Crystal record: Y2AgGa (Amm2)

This crystal was modelled from Y2AgSi (Amm2) by replacing Si by Ga.

How was it computed?
r2SCAN: meta-GGA DFT (our DFT code), gave the structure
HSE06: hybrid DFT (our DFT code), relaxed for itself

Computing times, on virtual CPUs of a shared AMD EPYC server
Method | k-points | One run
r2SCAN (our DFT code) | 8×9×9 | 63 s on 1 CPU
MS-PBEl (VASP) | 8×9×9 | not given
SCAN (GPAW) | 8×9×9 | not given
HSE06 (our DFT code) | 7×7×7 | 46 s on 4 CPUs
HSE03 (our DFT code) | 7×7×7 | 44 s on 4 CPUs
One run is the wall time to compute the 4-atom cell from scratch, at fixed geometry with those k-points, plus any analysis of its bands, orbitals and charges, which differs between methods.

The plasma energy is the unscreened one, from the bands' slopes on the Fermi surface, which was sampled on a fine grid of its own, and not on the k-mesh. It is not the plasmon's energy, which is shifted by transitions between bands. Among metals that have been measured, Drude fits to optical data mostly come within 10% of such values for simple and noble metals. They are up to about 40% lower for transition metals and their compounds, and lower still for strongly correlated ones. The mean over directions is a root mean square. The product ρλ of resistivity and mean free path follows from the Fermi surface alone, which was sampled on a fine grid of its own, and not on the k-mesh. It assumes one mean free path λ for all electrons, and gives neither ρ nor λ by itself. The smaller it is, the less resistivity a thin film's or wire's surfaces add. As a guide to real films it is rough: among metals that have been measured, fits to resistivity against thickness match it for some, and are larger for most, at times tenfold. The mean over directions is a harmonic one. HSE06 tends to make a metal's bands too wide and its moments too large, so a GGA is often nearer to measurement.

Where are the atoms?
The crystal is orthorhombic, Amm2 (No. 38), with a = 4.551 Å, b = 3.790 Å, c = 11.231 Å. Its sites are Ga 2b (1/2, 0, 0.5583); Y 2a (0, 0, 0.9952), 2b (1/2, 0, 0.2843); Ag 2a (0, 0, 0.7134).

What is known of its stability?
At 0 K, PBEsol in the program VASP finds no imaginary vibration at the zone centre, though the machine-learned potential MACE-MPA-0 finds a vibration that is very soft or unstable.

What does the calculation predict?
Formation energy (eV/atom): r2SCAN gives −0.516, HSE06 gives −0.512
Volume per atom (Å³): r2SCAN gives 24.21, HSE06 gives 24.43
Drude plasma energy (mean over directions), in eV: r2SCAN gives 3.21
Resistivity times mean free path, ρλ (mean over directions), in 10⁻¹⁶ Ω m²: r2SCAN gives 18.4

It has no band gap in r2SCAN. It has none in HSE06 or HSE03 either.